Relaxed structures: Ag2CuSbSe4

The Cu and Sb atoms of Ag2CuSbSe4 were arranged in different patterns on the sites that they share. All patterns used one cell of 16 atoms with 4 of these sites, and the atoms and the lattice relaxed.

Ag2CuSbSe4 (Fmm2), relaxed in PBEsol (Quantum ESPRESSO):
{"group": "Fmm2", "cell": {"a": 8.101, "b": 8.117, "c": 12.162}, "sites": [["Ag", "8b", 0.25, 0.25, 0.2501], ["Cu", "4a", 0, 0, 0], ["Sb", "4a", 0, 0, 0.5002], ["Se", "8c", 0, 0.2325, 0.1193], ["Se", "8d", 0.2329, 0, 0.8805]]}

Ag2CuSbSe4 (Amm2), relaxed in PBEsol (Quantum ESPRESSO):
{"group": "Amm2", "cell": {"a": 3.941, "b": 8.691, "c": 10.832}, "sites": [["Ag", "4e", 0.5, 0.207, 0.7445], ["Cu", "2a", 0, 0, 0.0563], ["Sb", "2a", 0, 0, 0.4085], ["Se", "2b", 0.5, 0, 0.1788], ["Se", "2b", 0.5, 0, 0.5763], ["Se", "4d", 0, 0.1826, 0.8955]]}

Ag2CuSbSe4 (Pmm2), relaxed in PBEsol (Quantum ESPRESSO):
{"group": "Pmm2", "cell": {"a": 4.165, "b": 8.486, "c": 5.65}, "sites": [["Ag", "2h", 0.5, 0.2381, 0.4993], ["Cu", "1a", 0, 0, 0.0346], ["Sb", "1b", 0, 0.5, 0.9552], ["Se", "1c", 0.5, 0, 0.2242], ["Se", "1d", 0.5, 0.5, 0.2615], ["Se", "2g", 0, 0.2132, 0.763]]}
